Relaxed structures: In2GaAl3Sb6

One point defect at a time was put into In2GaAl3Sb6: In vacancy; Sb-on-In antisite; Sb vacancy (site 3 of 3). The perfect cell has 24 atoms. Its lattice was held, and the atoms relaxed.

A neutral In vacancy in In2GaAl3Sb6 (P-4m2), 24-atom cell, relaxed in r2SCAN:
23
Lattice="4.4496 4.4496 0 4.4496 -4.4496 0 0 -4.4496 -18.8802" pbc="T T T"
Sb 4.422 -6.674 -17.434
Sb 4.477 -2.225 -17.434
In 2.225 -2.225 -15.74
In 6.674 -2.225 -15.682
Sb 6.674 -4.465 -13.966
Sb 2.225 -4.434 -13.966
Al 4.45 -4.45 -12.453
Al 4.45 0 -12.453
Sb 4.44 -6.674 -10.921
Sb 4.459 -2.225 -10.921
Ga 2.225 -2.225 -9.416
Ga 6.674 -2.225 -9.377
Sb 2.225 -0.02 -7.889
Sb 6.674 0.02 -7.889
Al 4.45 -4.45 -6.329
Al 4.45 0 -6.329
Sb 4.603 -2.225 -4.823
Sb 4.297 2.225 -4.823
In 2.225 -2.225 -3.184
Sb 6.674 -0.192 -1.618
Sb 2.225 0.192 -1.618
Al 4.45 -4.45 -0.102
Al 4.45 0 -0.102

A neutral In vacancy in In2GaAl3Sb6 (P-4m2), 24-atom cell, relaxed in PBEsol:
23
Lattice="4.4348 4.4348 0 4.4348 -4.4348 0 0 -4.4348 -18.7694" pbc="T T T"
Sb 4.372 -6.652 -17.411
Sb 4.498 -2.217 -17.411
In 2.217 -2.217 -15.74
In 6.652 -2.217 -15.596
Sb 6.652 -4.477 -13.914
Sb 2.217 -4.393 -13.914
Al 4.435 -4.435 -12.378
Al 4.435 0 -12.378
Sb 4.408 -6.652 -10.826
Sb 4.462 -2.217 -10.826
Ga 2.217 -2.217 -9.341
Ga 6.652 -2.217 -9.236
Sb 2.217 -0.049 -7.764
Sb 6.652 0.049 -7.764
Al 4.435 -4.435 -6.188
Al 4.435 0 -6.188
Sb 4.785 -2.217 -4.652
Sb 4.085 2.217 -4.652
In 2.217 -2.217 -3.185
Sb 6.652 -0.365 -1.749
Sb 2.217 0.365 -1.749
Al 4.435 -4.435 -0.204
Al 4.435 0 -0.204

A neutral Sb-on-In antisite in In2GaAl3Sb6 (P-4m2), 24-atom cell, relaxed in r2SCAN:
24
Lattice="4.4496 4.4496 0 4.4496 -4.4496 0 0 -4.4496 -18.8802" pbc="T T T"
Al 4.45 -4.45 -18.793
Al 4.45 0 -18.793
Sb 4.479 -6.674 -17.318
Sb 4.42 -2.225 -17.318
In 6.674 -2.225 -15.658
In 2.225 -2.225 -15.583
Sb 2.225 -4.472 -13.929
Sb 6.674 -4.427 -13.929
Al 4.45 -4.45 -12.455
Al 4.45 0 -12.455
Sb 4.465 -6.674 -10.966
Sb 4.434 -2.225 -10.966
Ga 2.225 -2.225 -9.46
Ga 6.674 -2.225 -9.511
Sb 2.225 0.021 -8
Sb 6.674 -0.021 -8
Al 4.45 -4.45 -6.513
Al 4.45 0 -6.513
Sb 4.36 -2.225 -5.049
Sb 4.539 2.225 -5.049
In 2.225 -2.225 -3.215
Sb 6.674 -2.225 -3.213
Sb 2.225 -0.091 -1.379
Sb 6.674 0.091 -1.379

A neutral Sb-on-In antisite in In2GaAl3Sb6 (P-4m2), 24-atom cell, relaxed in PBEsol:
24
Lattice="4.4348 4.4348 0 4.4348 -4.4348 0 0 -4.4348 -18.7694" pbc="T T T"
Al 4.435 -4.435 -18.691
Al 4.435 0 -18.691
Sb 4.464 -6.652 -17.224
Sb 4.405 -2.217 -17.224
In 6.652 -2.217 -15.569
In 2.217 -2.217 -15.491
Sb 2.217 -4.459 -13.85
Sb 6.652 -4.411 -13.85
Al 4.435 -4.435 -12.378
Al 4.435 0 -12.378
Sb 4.45 -6.652 -10.894
Sb 4.42 -2.217 -10.894
Ga 6.652 -2.217 -9.453
Ga 2.217 -2.217 -9.399
Sb 2.217 0.02 -7.946
Sb 6.652 -0.02 -7.946
Al 4.435 -4.435 -6.471
Al 4.435 0 -6.471
Sb 4.352 -2.217 -5.004
Sb 4.518 2.217 -5.004
In 2.217 -2.217 -3.207
Sb 6.652 -2.217 -3.191
Sb 2.217 -0.099 -1.389
Sb 6.652 0.099 -1.389

A neutral Sb vacancy (site 3 of 3) in In2GaAl3Sb6 (P-4m2), 24-atom cell, relaxed in r2SCAN:
23
Lattice="4.4496 4.4496 0 4.4496 -4.4496 0 0 -4.4496 -18.8802" pbc="T T T"
Al 8.798 -4.468 -18.829
Al 4.349 -4.432 -18.829
Sb 4.312 -6.675 -17.308
Sb 4.222 -2.225 -17.254
In 6.507 -2.226 -15.6
In 1.969 -2.227 -15.424
Sb 1.817 -4.543 -13.734
Sb 6.266 -4.359 -13.735
Al 4.003 -4.358 -12.166
Al 4.001 -0.092 -12.166
Sb 4.641 -6.674 -10.928
Ga 2.953 -2.232 -10.559
Ga 7.394 -2.225 -8.932
Sb 2.423 -4.234 -8.176
Sb 2.421 -0.216 -8.175
Al 4.622 -4.456 -6.576
Al 4.621 0.008 -6.578
Sb 4.567 -2.224 -5.031
Sb 4.5 2.225 -5.016
In 2.285 -2.225 -3.298
In 6.724 -2.225 -3.222
Sb 2.153 -0.025 -1.497
Sb 6.603 0.024 -1.497

A neutral Sb vacancy (site 3 of 3) in In2GaAl3Sb6 (P-4m2), 24-atom cell, relaxed in PBEsol:
23
Lattice="4.4348 4.4348 0 4.4348 -4.4348 0 0 -4.4348 -18.7694" pbc="T T T"
Al 8.773 -4.458 -18.713
Al 4.338 -4.412 -18.714
Sb 4.305 -6.652 -17.198
Sb 4.2 -2.218 -17.131
In 6.494 -2.218 -15.497
In 1.956 -2.219 -15.303
Sb 1.807 -4.533 -13.628
Sb 6.245 -4.34 -13.629
Al 3.991 -4.328 -12.061
Al 3.989 -0.115 -12.055
Sb 4.661 -6.655 -10.85
Ga 2.973 -2.226 -10.497
Ga 7.388 -2.217 -8.857
Sb 2.399 -4.185 -8.171
Sb 2.397 -0.248 -8.171
Al 4.592 -4.444 -6.571
Al 4.591 0.014 -6.572
Sb 4.554 -2.215 -5.025
Sb 4.465 2.219 -5.004
In 2.274 -2.217 -3.306
In 6.691 -2.217 -3.203
Sb 2.147 -0.033 -1.497
Sb 6.582 0.034 -1.497
